Relaxed structures: BaPtZnIn

In BaPtZnIn, one Pt atom in 8 was replaced by Al or Fe. All runs used one cell of 32 atoms, in which the atoms and the lattice relaxed.

BaPtZnIn (R3m), relaxed in r2SCAN:
{"group": "R3m", "cell": {"a": 4.519, "c": 18.061}, "sites": [["Ba", "3a", 0, 0, 0.0007], ["In", "3a", 0, 0, 0.8078], ["Pt", "3a", 0, 0, 0.2009], ["Zn", "3a", 0, 0, 0.5363]]}

BaPtZnIn (R3m), relaxed in PBEsol:
{"group": "R3m", "cell": {"a": 4.494, "c": 17.642}, "sites": [["Ba", "3a", 0, 0, 0.9994], ["In", "3a", 0, 0, 0.1932], ["Pt", "3a", 0, 0, 0.7992], ["Zn", "3a", 0, 0, 0.4624]]}

Al substituting for Pt in BaPtZnIn (R3m), 1 in 8, relaxed in r2SCAN:
{"group": "R3m", "cell": {"a": 9.035, "c": 36.427}, "sites": [["Al", "3a", 0, 0, 0.8955], ["Ba", "3a", 0, 0, 0.0004], ["Ba", "3a", 0, 0, 0.4996], ["Ba", "9b", 0.1671, 0.3342, 0.3341], ["Ba", "9b", 0.1711, 0.3422, 0.8314], ["In", "3a", 0, 0, 0.0951], ["In", "3a", 0, 0, 0.5958], ["In", "9b", 0.0003, 0.5002, 0.0963], ["In", "9b", 0.1683, 0.3366, 0.9304], ["Pt", "3a", 0, 0, 0.3999], ["Pt", "9b", 0.0005, 0.5002, 0.3994], ["Pt", "9b", 0.1671, 0.3342, 0.2327], ["Zn", "3a", 0, 0, 0.2335], ["Zn", "3a", 0, 0, 0.7327], ["Zn", "9b", 0.0002, 0.5001, 0.2314], ["Zn", "9b", 0.1669, 0.3338, 0.0657]]}

Al substituting for Pt in BaPtZnIn (R3m), 1 in 8, relaxed in PBEsol:
{"group": "R3m", "cell": {"a": 8.966, "c": 35.723}, "sites": [["Al", "3a", 0, 0, 0.6046], ["Ba", "3a", 0, 0, 0.0002], ["Ba", "3a", 0, 0, 0.4993], ["Ba", "9b", 0.0013, 0.5007, 0.4991], ["Ba", "9b", 0.0104, 0.5052, 0.0018], ["In", "3a", 0, 0, 0.4042], ["In", "3a", 0, 0, 0.9034], ["In", "9b", 0.0025, 0.5013, 0.9023], ["In", "9b", 0.1667, 0.3333, 0.7363], ["Pt", "3a", 0, 0, 0.1002], ["Pt", "9b", 0.0005, 0.5002, 0.6007], ["Pt", "9b", 0.1669, 0.3338, 0.4341], ["Zn", "3a", 0, 0, 0.2666], ["Zn", "3a", 0, 0, 0.7679], ["Zn", "9b", 0.0007, 0.5003, 0.7682], ["Zn", "9b", 0.167, 0.3339, 0.603]]}

Fe substituting for Pt in BaPtZnIn (R3m), 1 in 8, spin-polarized, relaxed in r2SCAN:
{"group": "R3m", "cell": {"a": 9.022, "c": 36.332}, "sites": [["Ba", "3a", 0, 0, 0.0005], ["Ba", "3a", 0, 0, 0.4986], ["Ba", "9b", 0.0052, 0.5026, 0.0009], ["Ba", "9b", 0.1668, 0.3337, 0.8339], ["Fe", "3a", 0, 0, 0.5987], ["In", "3a", 0, 0, 0.4036], ["In", "3a", 0, 0, 0.9045], ["In", "9b", 0.0002, 0.5001, 0.4041], ["In", "9b", 0.1691, 0.3381, 0.2376], ["Pt", "3a", 0, 0, 0.1011], ["Pt", "9b", 0.1667, 0.3334, 0.4341], ["Pt", "9b", 0.1667, 0.3334, 0.934], ["Zn", "3a", 0, 0, 0.2638], ["Zn", "3a", 0, 0, 0.7685], ["Zn", "9b", 0.0004, 0.5002, 0.768], ["Zn", "9b", 0.0012, 0.5006, 0.2688]]}

Fe substituting for Pt in BaPtZnIn (R3m), 1 in 8, spin-polarized, relaxed in PBEsol:
{"group": "R3m", "cell": {"a": 8.947, "c": 35.548}, "sites": [["Ba", "3a", 0, 0, 0.0003], ["Ba", "3a", 0, 0, 0.4987], ["Ba", "9b", 0.005, 0.5025, 0.0005], ["Ba", "9b", 0.1671, 0.3343, 0.8339], ["Fe", "3a", 0, 0, 0.5983], ["In", "3a", 0, 0, 0.4031], ["In", "3a", 0, 0, 0.9039], ["In", "9b", 0.0006, 0.5003, 0.4035], ["In", "9b", 0.1709, 0.3419, 0.237], ["Pt", "3a", 0, 0, 0.1013], ["Pt", "9b", 0.0002, 0.5001, 0.6007], ["Pt", "9b", 0.1667, 0.3335, 0.4343], ["Zn", "3a", 0, 0, 0.2641], ["Zn", "3a", 0, 0, 0.7694], ["Zn", "9b", 0.0003, 0.5002, 0.7687], ["Zn", "9b", 0.005, 0.5025, 0.2695]]}
